Crystal record: LaPd4Ag2 (I4/mmm)

The starting structure is a calculated one from the Alexandria database (agm005943376).

How was it computed?
r2SCAN: meta-GGA DFT (our DFT code), gave the structure
PBEsol: plane-wave DFT (our DFT code), relaxed for itself

Computing times, on virtual CPUs of a shared AMD EPYC server
Method | k-points | One run
r2SCAN (our DFT code) | 9×9×9 | 67 s on 1 CPU
PBEsol (our DFT code) | 9×9×9 | 41 s on 1 CPU
mBEEF (VASP) | 9×9×9 | not given
SCAN (GPAW) | 9×9×9 | not given
HSE06 (our DFT code) | 7×7×7 | 59 s on 8 CPUs
HSEsol+SOC (our DFT code) | 7×7×7 | 2.5 min on 16 CPUs
One run is the wall time to compute the 7-atom cell from scratch, at fixed geometry with those k-points, plus any analysis of its bands, orbitals and charges, which differs between methods.

The resistivity is only the part that phonons cause in a perfect, ordered crystal, by the Boltzmann equation with harmonic phonons and no thermal expansion. In tests, half of 74 compounds measured 1.1 to 2 times r2SCAN's value, or 1.2 to 2.1 times PBEsol's, in part from their defects. A quarter measured more, carbides often several times as much, and a few about a third less than was computed. The mean over directions is the inverse of the mean conductivity, and is near a polycrystal's value.

Where are the atoms?
The crystal is tetragonal (I4/mmm). Its primitive cell in POSCAR format:
LaPd4Ag2
1.0
-3.4246 3.4246 2.7216
3.4246 -3.4246 2.7216
3.4246 3.4246 -2.7216
Pd Ag La
4 2 1
Direct
0.3003 0.3003 0.6007
0.6997 0.6997 0.3993
0.3003 0.6997 0
0.6997 0.3003 0
0.75 0.25 0.5
0.25 0.75 0.5
0 0 0

What is known of its stability?
At 0 K, r2SCAN finds no imaginary vibration in a supercell of 56 atoms.

What does the calculation predict?
Property | r2SCAN | PBEsol
Formation energy (eV/atom) | −0.468 | −0.414
Volume per atom (Å³) | 18.24 | 17.67
Resistivity from phonons at 300 K (mean over directions), in μΩ cm | 20.0 | 18.3
Bulk modulus (GPa) | n/a | 134

It has no band gap in r2SCAN. It has none in HSE06 or HSEsol+SOC either.